BeCd5 (R32)

BeCd5 was built from Be (P63/mmc) by replacing 83.3% of the Be by Cd in an ordered pattern.

Method
The geometry is from PBEsol (VASP, 450 eV cutoff) under symmetry constraints.

Computing times, on virtual CPUs of a shared server
Method | k-points | One run
PBEsol (VASP) | 10×10×10 | 3.5 min on 1 CPU
One run is the wall time to compute the 6-atom cell from scratch, at fixed geometry with those k-points, plus any analysis of its bands, orbitals and charges, which differs between methods.

A machine-learned potential finds that this structure, once disturbed, distorts and gains at least 76 meV per atom. The plasma energy is the unscreened one, from the bands' slopes on the Fermi surface, which was sampled on a fine grid of its own, and not on the k-mesh. It is not the plasmon's energy, which is shifted by transitions between bands. Among metals that have been measured, Drude fits to optical data mostly come within 10% of such values for simple and noble metals. They are up to about 40% lower for transition metals and their compounds, and lower still for strongly correlated ones. The mean over directions is a root mean square. The product ρλ of resistivity and mean free path follows from the Fermi surface alone, which was sampled on a fine grid of its own, and not on the k-mesh. It assumes one mean free path λ for all electrons, and gives neither ρ nor λ by itself. The smaller it is, the less resistivity a thin film's or wire's surfaces add. As a guide to real films it is rough: among metals that have been measured, fits to resistivity against thickness match it for some, and are larger for most, at times tenfold. The mean over directions is a harmonic one.

Properties
Property | PBEsol
Formation energy (eV/atom) | 0.230
Volume per atom (Å³) | 18.91
Drude plasma energy (mean over directions), in eV | 6.90
Resistivity times mean free path, ρλ (mean over directions), in 10⁻¹⁶ Ω m² | 12.0

It has no band gap in PBEsol, and the states at the Fermi level are mainly Cd s and Cd p.

Stability
In PBEsol it is unstable against its elements.

Structure
The crystal is trigonal (R32). Its primitive cell in fractional coordinates:
a, b, c = 5.361, 5.361, 5.51 Å; α, β, γ = 119.11°, 119.11°, 60°
Cd 0.6079 0.9167 0.75
Cd 0.8921 0.2746 0.75
Cd 0.25 0.5587 0.75
Cd 0.0901 0.7568 0.2703
Cd 0.4099 0.0766 0.2297
Be 0.75 0.4167 0.25